Relaxed structures: SnGeSTe

Sheets with different numbers of (001) layers were taken from layered SnGeSTe, stacked as in the bulk. Indices refer to the conventional cell of the ordered crystal (Pm). Each sheet stands free in vacuum, and its atoms and in-plane lattice relaxed.

SnGeSTe (Pm), relaxed in rVV10 (our DFT code):
{"group": "Pm", "cell": {"a": 4.734, "b": 4.134, "c": 11.491, "beta": 91.01}, "sites": [["Ge", "1b", 0.6073, 0.5, 0.6118], ["Ge", "1b", 0.8538, 0.5, 0.1332], ["S", "1a", 0.5295, 0, 0.1479], ["S", "1b", 0.9975, 0.5, 0.3369], ["Sn", "1a", 0.1065, 0, 0.9078], ["Sn", "1a", 0.3676, 0, 0.3718], ["Te", "1a", 0.004, 0, 0.6376], ["Te", "1b", 0.5339, 0.5, 0.853]]}

SnGeSTe (Pm), relaxed in LDA (CP2K):
{"group": "Pm", "cell": {"a": 4.515, "b": 4.003, "c": 10.969, "beta": 90.97}, "sites": [["Ge", "1b", 0.6019, 0.5, 0.6036], ["Ge", "1b", 0.8569, 0.5, 0.1285], ["S", "1a", 0.5288, 0, 0.1447], ["S", "1b", 0.9914, 0.5, 0.3375], ["Sn", "1a", 0.109, 0, 0.9196], ["Sn", "1a", 0.3701, 0, 0.3766], ["Te", "1a", 0.0058, 0, 0.6366], ["Te", "1b", 0.5361, 0.5, 0.8529]]}

A sheet of SnGeSTe (Pm), 1 layer, relaxed in r2SCAN+rVV10 (our DFT code):
8
Lattice="4.0106 0 0 0 4.757 0 0 0 21.9056" pbc="T T F"
Sn 0 0.367 6.786
Te 2.005 2.45 7.092
Te 0 4.744 9.686
Ge 2.005 2.862 9.809
Sn 0 1.985 12.663
S 2.005 0.28 13.069
S 0 2.827 15.1
Ge 2.005 4.35 15.348

A sheet of SnGeSTe (Pm), 1 layer, relaxed in rVV10 (our DFT code):
8
Lattice="4.1641 0 0 0 4.7055 0 0 0 21.9056" pbc="T T F"
Sn 0 0.306 6.76
Te 2.082 2.444 6.851
Ge 2.082 2.785 9.64
Te 0 0.009 9.714
Sn 0 2.019 12.772
S 2.082 0.259 13.102
S 0 2.781 15.273
Ge 2.082 4.342 15.44

A sheet of SnGeSTe (Pm), 1 layer, relaxed in LDA (CP2K):
8
Lattice="4.0254 0 0 0 4.5189 0 0 0 21.9056" pbc="T T F"
Sn 0 0.279 6.902
Te 2.013 2.346 7.118
Te 0 0.031 9.78
Ge 2.013 2.657 9.838
Sn 0 1.955 12.627
S 2.013 0.23 12.962
S 0 2.659 15.078
Ge 2.013 4.194 15.248

A sheet of SnGeSTe (Pm), 2 layers, relaxed in r2SCAN+rVV10 (our DFT code):
16
Lattice="4.016 0 0 0 4.7343 0 0 0 33.3854" pbc="T T F"
Sn 0 0.359 6.894
Te 2.008 2.438 7.236
Te 0 4.727 9.799
Ge 2.008 2.848 9.955
Sn 0 1.946 12.756
S 2.008 0.261 13.186
S 0 2.777 15.208
Ge 2.008 4.268 15.488
Sn 0 0.645 18.03
Te 2.008 2.685 18.516
Te 0 0.233 20.988
Ge 2.008 3.116 21.246
Sn 0 2.178 24.036
S 2.008 0.463 24.422
S 0 3.001 26.48
Ge 2.008 4.528 26.708

A sheet of SnGeSTe (Pm), 2 layers, relaxed in rVV10 (our DFT code):
16
Lattice="4.1434 0 0 0 4.7403 0 0 0 33.3854" pbc="T T F"
Sn 0 0.333 6.703
Te 2.072 2.463 6.941
Te 0 0.019 9.666
Ge 2.072 2.835 9.727
Sn 0 1.951 12.697
S 2.072 0.215 13.067
S 0 2.741 15.207
Ge 2.072 4.273 15.426
Sn 0 0.691 18.062
Te 2.072 2.747 18.589
Te 0 0.305 21.089
Ge 2.072 3.165 21.382
Sn 0 2.172 24.224
S 2.072 0.408 24.547
S 0 2.949 26.73
Ge 2.072 4.513 26.888

A sheet of SnGeSTe (Pm), 2 layers, relaxed in LDA (CP2K):
16
Lattice="4.0124 0 0 0 4.5239 0 0 0 33.3854" pbc="T T F"
Sn 0 0.317 7.084
Te 2.006 2.364 7.543
Te 0 0.061 9.988
Ge 2.006 2.718 10.269
Sn 0 1.874 12.847
S 2.006 0.181 13.224
S 0 2.607 15.311
Ge 2.006 4.087 15.542
Sn 0 0.65 17.884
Te 2.006 2.62 18.502
Te 0 0.304 20.873
Ge 2.006 3.005 21.262
Sn 0 2.086 23.809
S 2.006 0.35 24.12
S 0 2.783 26.273
Ge 2.006 4.323 26.414
